Relaxed structures: SbCoS3

Hydrostatic pressure was applied to SbCoS3. The atoms and the lattice relaxed at each pressure.

SbCoS3 (P4mm), unstable to distortion according to a learned potential, relaxed in PBEsol (VASP):
{"group": "P4mm", "cell": {"a": 4.178, "c": 5.324}, "sites": [["Co", "1b", 0.5, 0.5, 0.5898], ["S", "1b", 0.5, 0.5, 0.188], ["S", "2c", 0, 0.5, 0.7124], ["Sb", "1a", 0, 0, 0.0258]]}

SbCoS3 (P4mm), at 2.5 GPa, relaxed in PBEsol (VASP):
{"group": "P4mm", "cell": {"a": 4.155, "c": 5.195}, "sites": [["Co", "1b", 0.5, 0.5, 0.59], ["S", "1b", 0.5, 0.5, 0.1805], ["S", "2c", 0, 0.5, 0.7122], ["Sb", "1a", 0, 0, 0.0336]]}

SbCoS3 (P4mm), at 5 GPa, relaxed in PBEsol (VASP):
{"group": "P4mm", "cell": {"a": 4.128, "c": 5.103}, "sites": [["Co", "1b", 0.5, 0.5, 0.5892], ["S", "1b", 0.5, 0.5, 0.1745], ["S", "2c", 0, 0.5, 0.712], ["Sb", "1a", 0, 0, 0.0408]]}

SbCoS3 (P4mm), at 7.5 GPa, relaxed in PBEsol (VASP):
{"group": "P4mm", "cell": {"a": 4.103, "c": 5.022}, "sites": [["Co", "1b", 0.5, 0.5, 0.5883], ["S", "1b", 0.5, 0.5, 0.1689], ["S", "2c", 0, 0.5, 0.7116], ["Sb", "1a", 0, 0, 0.0481]]}
